Relaxed structures: NbMoPt6

Biaxial strain was applied to NbMoPt6 in the (001) plane. Positive strain is tensile. The atoms and the rest of the lattice relaxed, so that the only stress is the imposed one.

NbMoPt6 (P4/mmm), -0.5% biaxial strain in the (001) plane, spin-polarized, relaxed in PBEsol (VASP):
{"group": "P4/mmm", "cell": {"a": 3.92, "c": 7.913}, "sites": [["Mo", "1b", 0, 0, 0.5], ["Nb", "1a", 0, 0, 0], ["Pt", "1c", 0.5, 0.5, 0], ["Pt", "1d", 0.5, 0.5, 0.5], ["Pt", "4i", 0, 0.5, 0.2496]]}

NbMoPt6 (P4/mmm), -1% biaxial strain in the (001) plane, spin-polarized, relaxed in PBEsol (VASP):
{"group": "P4/mmm", "cell": {"a": 3.9, "c": 7.959}, "sites": [["Mo", "1b", 0, 0, 0.5], ["Nb", "1a", 0, 0, 0], ["Pt", "1c", 0.5, 0.5, 0], ["Pt", "1d", 0.5, 0.5, 0.5], ["Pt", "4i", 0, 0.5, 0.2497]]}

NbMoPt6 (P4/mmm), -1.5% biaxial strain in the (001) plane, spin-polarized, relaxed in PBEsol (VASP):
{"group": "P4/mmm", "cell": {"a": 3.88, "c": 8.006}, "sites": [["Mo", "1b", 0, 0, 0.5], ["Nb", "1a", 0, 0, 0], ["Pt", "1c", 0.5, 0.5, 0], ["Pt", "1d", 0.5, 0.5, 0.5], ["Pt", "4i", 0, 0.5, 0.2498]]}

NbMoPt6 (P4/mmm), -1.5% biaxial strain in the (001) plane, other dimensions held, spin-polarized, relaxed in PBEsol (VASP):
{"group": "P4/mmm", "cell": {"a": 3.88, "c": 7.868}, "sites": [["Mo", "1b", 0, 0, 0.5], ["Nb", "1a", 0, 0, 0], ["Pt", "1c", 0.5, 0.5, 0], ["Pt", "1d", 0.5, 0.5, 0.5], ["Pt", "4i", 0, 0.5, 0.2499]]}
